Relaxed structures: CoSn2

In CoSn2, a fraction x of the Sn atoms was replaced by Pb. Every composition used one cell of 6 atoms with 4 of these sites, and the atoms and the lattice relaxed.

CoSn2 (I4/mcm), relaxed in SCAN+rVV10 (VASP):
{"group": "I4/mcm", "cell": {"a": 6.282, "c": 5.395}, "sites": [["Co", "4a", 0, 0, 0.25], ["Sn", "8h", 0.1674, 0.3326, 0.5]]}

Co2Sn3Pb (Fmm2), relaxed in HSE06 (our DFT code):
{"group": "Fmm2", "cell": {"a": 5.466, "b": 9.016, "c": 8.917}, "sites": [["Co", "8b", 0.25, 0.25, 0.255], ["Pb", "4a", 0, 0, 0.1624], ["Sn", "4a", 0, 0, 0.8266], ["Sn", "8c", 0, 0.168, 0.5005]]}

Co2Sn3Pb (Fmm2), relaxed in LDA (CP2K):
{"group": "Fmm2", "cell": {"a": 5.41, "b": 8.93, "c": 8.847}, "sites": [["Co", "8b", 0.25, 0.25, 0.2536], ["Pb", "4a", 0, 0, 0.162], ["Sn", "4a", 0, 0, 0.83], ["Sn", "8c", 0, 0.1659, 0.5004]]}

CoSnPb (Ima2), relaxed in PBEsol (our DFT code):
{"group": "Ima2", "cell": {"a": 5.524, "b": 6.423, "c": 6.409}, "sites": [["Co", "4a", 0, 0, 0.242], ["Pb", "4b", 0.25, 0.6625, 0.0868], ["Sn", "4b", 0.25, 0.1727, 0.9212]]}

CoSnPb (Ima2), relaxed in LDA (VASP):
{"group": "Ima2", "cell": {"a": 5.484, "b": 6.361, "c": 6.348}, "sites": [["Co", "4a", 0, 0, 0.2424], ["Pb", "4b", 0.25, 0.663, 0.0864], ["Sn", "4b", 0.25, 0.1726, 0.9212]]}

CoSnPb (Ima2), relaxed in SCAN+rVV10 (VASP):
{"group": "Ima2", "cell": {"a": 5.518, "b": 6.426, "c": 6.409}, "sites": [["Co", "4a", 0, 0, 0.24], ["Pb", "4b", 0.25, 0.6623, 0.0873], ["Sn", "4b", 0.25, 0.1738, 0.9227]]}

CoSnPb (Ima2), relaxed in HSE06 (our DFT code):
{"group": "Ima2", "cell": {"a": 5.529, "b": 6.427, "c": 6.41}, "sites": [["Co", "4a", 0, 0, 0.2403], ["Pb", "4b", 0.25, 0.6637, 0.0867], ["Sn", "4b", 0.25, 0.175, 0.923]]}

CoSnPb (Ima2), relaxed in HISS (our DFT code):
{"group": "Ima2", "cell": {"a": 5.493, "b": 6.386, "c": 6.367}, "sites": [["Co", "4a", 0, 0, 0.24], ["Pb", "4b", 0.25, 0.6642, 0.0863], ["Sn", "4b", 0.25, 0.1755, 0.9236]]}

Co2SnPb3 (Fmm2), relaxed in PBEsol (our DFT code):
{"group": "Fmm2", "cell": {"a": 5.576, "b": 9.101, "c": 9.25}, "sites": [["Co", "8b", 0.25, 0.25, 0.2538], ["Pb", "4a", 0, 0, 0.664], ["Pb", "8c", 0, 0.1679, 0.0004], ["Sn", "4a", 0, 0, 0.3277]]}

Co2SnPb3 (Fmm2), relaxed in HSE06 (our DFT code):
{"group": "Fmm2", "cell": {"a": 5.576, "b": 9.115, "c": 9.294}, "sites": [["Co", "8b", 0.25, 0.25, 0.2545], ["Pb", "4a", 0, 0, 0.6653], ["Pb", "8c", 0, 0.1693, 0], ["Sn", "4a", 0, 0, 0.3255]]}

Co2SnPb3 (Fmm2), relaxed in LDA (CP2K):
{"group": "Fmm2", "cell": {"a": 5.496, "b": 8.997, "c": 9.121}, "sites": [["Co", "8b", 0.25, 0.25, 0.2535], ["Pb", "4a", 0, 0, 0.6632], ["Pb", "8c", 0, 0.1666, 0.0003], ["Sn", "4a", 0, 0, 0.3294]]}

CoPb2 (I4/mcm), unstable to distortion according to a learned potential, relaxed in LDA (VASP):
{"group": "I4/mcm", "cell": {"a": 6.484, "c": 5.586}, "sites": [["Co", "4a", 0, 0, 0.25], ["Pb", "8h", 0.1684, 0.3316, 0.5]]}

CoPb2 (I4/mcm), unstable to distortion according to a learned potential, relaxed in SCAN+rVV10 (VASP):
{"group": "I4/mcm", "cell": {"a": 6.55, "c": 5.62}, "sites": [["Co", "4a", 0, 0, 0.25], ["Pb", "8h", 0.1684, 0.3316, 0.5]]}

CoPb2 (I4/mcm), unstable to distortion according to a learned potential, relaxed in HSE06 (our DFT code):
{"group": "I4/mcm", "cell": {"a": 6.589, "c": 5.617}, "sites": [["Co", "4a", 0, 0, 0.25], ["Pb", "8h", 0.1696, 0.3304, 0.5]]}
